Relaxed structures: MnS

One point defect at a time was put into MnS: S vacancy; B interstitial. The perfect cell has 28 atoms. Its lattice was held, and the atoms relaxed.

A neutral S vacancy in MnS (R-3m), 28-atom cell, spin-polarized, relaxed in PBEsol (Quantum ESPRESSO):
{"group": "R3", "cell": {"a": 9.459, "c": 17.306}, "sites": [["Mn", "3a", 0, 0, 0.2205], ["Mn", "3a", 0, 0, 0.723], ["Mn", "9b", 0.0508, 0.2564, 0.3794], ["Mn", "9b", 0.0545, 0.2502, 0.8934], ["Mn", "9b", 0.144, 0.7214, 0.7132], ["Mn", "9b", 0.1818, 0.7062, 0.1857], ["S", "3a", 0, 0, 0.9666], ["S", "9b", 0.0457, 0.2382, 0.1338], ["S", "9b", 0.0461, 0.2257, 0.6271], ["S", "9b", 0.141, 0.7171, 0.4681], ["S", "9b", 0.1524, 0.7183, 0.9744]]}

A neutral B interstitial in MnS (R-3m), 28-atom cell, spin-polarized, relaxed in PBEsol (Quantum ESPRESSO):
29
Lattice="2.4878 -0.0402 -7.5439 7.5439 2.4878 0.0402 0.0402 -7.5439 2.4878" pbc="T T T"
Mn 9.888 2.372 -7.409
Mn 7.613 -2.39 -5.183
S 7.319 -5.07 -4.999
S 5.088 -2.84 -5.023
Mn 2.524 -2.645 -5.016
S 2.459 -0.124 -5.047
S 2.437 -5.047 -4.888
S 7.526 0.032 -4.892
Mn 4.953 0.131 -4.944
B 5.364 -4.762 -4.704
S 5.067 -4.993 -2.765
Mn 2.647 -0.022 -2.697
S 7.537 -2.655 -2.626
Mn 2.425 -5.161 -2.452
S 2.528 -2.47 -2.478
Mn 5.019 -2.367 -2.486
S 5.096 0.09 -2.515
Mn 7.601 -0.237 -2.414
Mn 7.471 -5.056 -2.107
Mn 7.813 -2.368 -0.312
S 2.76 -4.978 -0.083
S 5.196 -2.482 -0.055
Mn 2.473 -2.55 -0.013
S 7.5 -0.013 0.044
Mn 4.983 0.062 0.148
Mn 5.283 -4.913 0.156
S 7.736 -4.81 0.241
S 2.576 -0.158 0.198
Mn 1.667 -5.964 1.611
